Relaxed structures: Ga4AlP5

The amount of Sn in Ga4AlP5 was varied, by putting it in place of one Ga atom (site 4 of 4) in cells of 30 and 10 atoms. In each cell the atoms and the lattice relaxed.

Sn substituting for Ga (site 4 of 4) in Ga4AlP5 (R3m), 8.33% Sn, relaxed in PBEsol (VASP):
30
Lattice="-5.8204 -3.3531 -0.0065 -5.8268 3.3641 -0.013 1.9157 -1.1061 -15.7545" pbc="T T T"
P -7.782 -2.213 -15.013
P -3.907 -2.228 -15.007
P -5.853 1.141 -15.018
Al -3.906 -2.254 -12.652
Al -7.759 -2.2 -12.658
Al -5.88 1.157 -12.661
P -3.913 0.021 -11.982
P -7.793 0.024 -11.843
P -0.029 0.016 -11.83
Ga -7.779 0.015 -9.49
Ga -0.013 0.008 -9.477
Sn -3.897 0.012 -9.449
P -5.963 -1.177 -8.611
P -1.835 -1.178 -8.603
P -9.721 -0.958 -8.618
Ga -9.708 -1.093 -6.251
Ga -5.839 -1.12 -6.245
Ga -1.932 -1.122 -6.235
P -3.889 -2.221 -5.5
P -5.823 1.124 -5.512
P -1.959 1.121 -5.5
Ga -3.883 -2.228 -3.135
Ga -5.822 1.124 -3.149
Ga -1.95 1.12 -3.135
P -7.768 0.012 -2.392
P -3.89 0.008 -2.371
P -0.006 0 -2.379
Ga -7.757 0.005 -0.033
Ga -3.882 0.003 -0.016
Ga -5.821 3.358 -0.033

Sn substituting for Ga (site 4 of 4) in Ga4AlP5 (R3m), 25% Sn, spin-polarized, relaxed in PBEsol (VASP):
10
Lattice="-3.8732 0 0 1.9366 -3.3543 0 1.9366 1.1181 16.5711" pbc="T T T"
P -1.937 -1.118 0.67
Al -1.937 -1.118 3.032
P 0 -2.236 3.793
Sn 0 -2.236 6.58
P 0 0 7.839
Ga 0 0 10.212
P 1.937 -1.118 10.962
Ga 1.937 -1.118 13.337
P 0 -2.236 14.102
Ga 0 -2.236 16.47
